Relaxed structures: AlB2N3

Hydrostatic pressure was applied to AlB2N3. The atoms and the lattice relaxed at each pressure.

AlB2N3 (P63/mmc), unstable to distortion according to a learned potential, relaxed in PBE+D3(BJ) (VASP):
{"group": "P6_3/mmc", "cell": {"a": 2.763, "c": 20.406}, "sites": [["Al", "2b", 0, 0, 0.25], ["B", "4e", 0, 0, 0.083], ["N", "2c", "1/3", "2/3", 0.25], ["N", "4f", "1/3", "2/3", 0.5829]]}

AlB2N3 (P63/mmc), at 1.5 GPa, relaxed in PBE+D3(BJ) (VASP):
{"group": "P6_3/mmc", "cell": {"a": 2.757, "c": 19.473}, "sites": [["Al", "2b", 0, 0, 0.25], ["B", "4e", 0, 0, 0.0823], ["N", "2c", "1/3", "2/3", 0.25], ["N", "4f", "1/3", "2/3", 0.5822]]}

AlB2N3 (P63/mmc), at 3 GPa, relaxed in PBE+D3(BJ) (VASP):
{"group": "P6_3/mmc", "cell": {"a": 2.753, "c": 18.872}, "sites": [["Al", "2b", 0, 0, 0.25], ["B", "4e", 0, 0, 0.082], ["N", "2c", "1/3", "2/3", 0.25], ["N", "4f", "1/3", "2/3", 0.5819]]}

AlB2N3 (P63/mmc), at 6 GPa, relaxed in PBE+D3(BJ) (VASP):
{"group": "P6_3/mmc", "cell": {"a": 2.744, "c": 18.04}, "sites": [["Al", "2b", 0, 0, 0.25], ["B", "4e", 0, 0, 0.0816], ["N", "2c", "1/3", "2/3", 0.25], ["N", "4f", "1/3", "2/3", 0.5816]]}
